Relaxed structures: TiN

Shear strain was applied to TiN between [110] and [001]. The strain is the decrease of the right angle between them, in hundredths of a radian. Only the atoms relaxed in the strained cells.

TiN (Fm-3m), +1.8% shear strain between [110] and [001], relaxed in PBE (VASP):
{"group": "C2/m", "cell": {"a": 5.16, "b": 3.005, "c": 3.005, "beta": 124.58}, "sites": [["N", "2d", 0, 0.5, 0.5], ["Ti", "2a", 0, 0, 0]]}

TiN (Fm-3m), +3.6% shear strain between [110] and [001], relaxed in PBE (VASP):
{"group": "C2/m", "cell": {"a": 5.116, "b": 3.005, "c": 3.005, "beta": 123.88}, "sites": [["N", "2d", 0, 0.5, 0.5], ["Ti", "2a", 0, 0, 0]]}

TiN (Fm-3m), +5.4% shear strain between [110] and [001], relaxed in PBE (VASP):
{"group": "C2/m", "cell": {"a": 5.072, "b": 3.005, "c": 3.006, "beta": 123.19}, "sites": [["N", "2d", 0, 0.5, 0.5], ["Ti", "2a", 0, 0, 0]]}
